Computed properties of Ir2Cu5 (R-3m)

This crystal was derived from Co2Cu5 (R-3m; itself made from Cu by substitution) by replacing Co by Ir.

VASP relaxed the cell in PBEsol, with PBE PAW potentials (Cu, Ir), a 500 eV cutoff, Gaussian smearing of 0.1 eV. A copy was also relaxed with the machine-learned potential PET-OMat-S and optPBE-vdW (VASP).

Computing times, on virtual CPUs of a shared AMD EPYC server
Method | k-points | One run
PBEsol (VASP) | 17×17×17 | 90 s on 16 CPUs
optPBE-vdW (VASP) | 17×17×17 | 2.4 min on 16 CPUs
r2SCAN (VASP) | 17×17×17 | 4.6 min on 16 CPUs
PET-OMat-S | n/a | under 1 s on 1 CPU
One run is the wall time to compute the 7-atom cell from scratch, at fixed geometry with those k-points, plus any analysis of its bands, orbitals and charges, which differs between methods.

optPBE-vdW is a nonlocal van der Waals functional whose exchange was fitted to molecular dimers. The density of states is a broadened average over interpolated bands, and can be 20% or more from the value at the Fermi level itself.

The crystal is trigonal (R-3m). Its primitive cell in JSON:
{"lattice_angstrom": [[2.6363, 0.0, 0.0], [-1.3182, -2.2831, 0.0], [0.0, 1.5221, -14.4779]], "species": ["Ir", "Ir", "Cu", "Cu", "Cu", "Cu", "Cu"], "fractional": [[0.6412, 0.2824, 0.9236], [0.3588, 0.7176, 0.0764], [0.0749, 0.1498, 0.2248], [0.7874, 0.5748, 0.3622], [0.5, 0.0, 0.5], [0.2126, 0.4252, 0.6378], [0.9251, 0.8502, 0.7752]]}

At 0 K, PET-OMat-S finds no imaginary vibration at the zone centre. In PBEsol it is unstable against its elements.

Method | Formation energy (eV/atom) | Volume per atom (Å³) | Bulk modulus (GPa) | Density of states at E_F (states/eV per atom)
PBEsol | 0.063 | 12.45 | n/a | 0.54
PET-OMat-S | 0.053 | 12.91 | 182 | n/a
optPBE-vdW | 0.051 | 13.19 | n/a | 0.58

It has no band gap in PBEsol, and the states at the Fermi level are mainly Ir d and Cu d.